Trigonal Ba2RhPd from first principles

This crystal was derived from Ba2RhNi (R3m) by replacing Ni by Pd.

Method
The geometry is from r2SCAN (our DFT code, 500 eV cutoff) under symmetry constraints. Values from the hybrid HSE06 (our DFT code), PBEsol (our DFT code) and the machine-learned potential PET-OMat-S follow a separate relaxation.

Computing times, on virtual CPUs of a shared AMD EPYC server
Method | k-points | One run
r2SCAN (our DFT code) | 10×10×10 | 2.1 min on 1 CPU
PBEsol (our DFT code) | 10×10×10 | 82 s on 1 CPU
r2SCAN+rVV10 (our DFT code) | 10×10×10 | 80 s on 1 CPU
TM (VASP) | 10×10×10 | not given
HSE06 (our DFT code) | 8×8×8 | 51 s on 8 CPUs
PET-OMat-S | n/a | under 1 s on 1 CPU
One run is the wall time to compute the 4-atom cell from scratch, at fixed geometry with those k-points, plus any analysis of its bands, orbitals and charges, which differs between methods.

The Fermi velocity is from interpolated bands, which at times puts it 10 to 20% too low. HSE06 tends to make a metal's bands too wide and its moments too large, so a GGA is often nearer to measurement. The density of states is a broadened average over interpolated bands, and can be 20% or more from the value at the Fermi level itself.

Structure
Trigonal, R3m (No. 160, hexagonal axes), with a = 4.493 Å, c = 26.101 Å
Pd 3a (0, 0, 0.4135)
Rh 3a (0, 0, 0.7470)
Ba 3a (0, 0, 0.0028), 3a (0, 0, 0.1577)

Properties
Property | r2SCAN | HSE06 | PBEsol | PET-OMat-S
Formation energy (eV/atom) | −0.362 | −0.418 | −0.291 | −0.309
Volume per atom (Å³) | 38.03 | 38.15 | 35.74 | 39.12
Bulk modulus (GPa) | n/a | n/a | 21 | n/a
Density of states at E_F (states/eV per atom) | 0.54 | 0.47 | 0.68 | n/a
Shear modulus (GPa) | n/a | n/a | 7 | n/a
Highest phonon at Γ (cm⁻¹) | 207 | 207 | 219 | 176
Mean Fermi velocity (10⁵ m/s) | 3.1 | 3.7 | 2.6 | n/a

It has no band gap in r2SCAN. It has none in HSE06 either.

Stability
At 0 K, r2SCAN finds no imaginary vibration at the zone centre, though PET-OMat-S finds almost no stiffness against one strain.